Relaxed structures: VMo2Si6

Biaxial strain was applied to VMo2Si6 in the (100) plane. Positive strain is tensile. Indices refer to the conventional cell of the ordered crystal (Fmmm). On the tetragonal axes of the simpler crystal in which V and Mo aren't told apart, (100) is of the type {110}. The atoms and the rest of the lattice relaxed, so that the only stress is the imposed one.

VMo2Si6 (Fmmm), -1.5% biaxial strain in the (100) plane, relaxed in PBE (VASP):
{"group": "Fmmm", "cell": {"a": 4.546, "b": 7.737, "c": 13.34}, "sites": [["Mo", "8i", 0, 0, 0.3332], ["Si", "8h", 0, 0.1673, 0.5], ["Si", "16m", 0, 0.1648, 0.1647], ["V", "4a", 0, 0, 0]]}

VMo2Si6 (Fmmm), +1.5% biaxial strain in the (100) plane, relaxed in PBE (VASP):
{"group": "Fmmm", "cell": {"a": 4.5, "b": 7.973, "c": 13.747}, "sites": [["Mo", "8i", 0, 0, 0.3331], ["Si", "8h", 0, 0.1655, 0.5], ["Si", "16m", 0, 0.1643, 0.1649], ["V", "4a", 0, 0, 0]]}

VMo2Si6 (Fmmm), +3% biaxial strain in the (100) plane, relaxed in PBE (VASP):
{"group": "Fmmm", "cell": {"a": 4.479, "b": 8.091, "c": 13.95}, "sites": [["Mo", "8i", 0, 0, 0.333], ["Si", "8h", 0, 0.1645, 0.5], ["Si", "16m", 0, 0.164, 0.1651], ["V", "4a", 0, 0, 0]]}

VMo2Si6 (Fmmm), +3% biaxial strain in the (100) plane, other dimensions held, relaxed in PBE (VASP):
{"group": "Fmmm", "cell": {"a": 4.523, "b": 8.091, "c": 13.95}, "sites": [["Mo", "8i", 0, 0, 0.333], ["Si", "8h", 0, 0.1645, 0.5], ["Si", "16m", 0, 0.1638, 0.1651], ["V", "4a", 0, 0, 0]]}
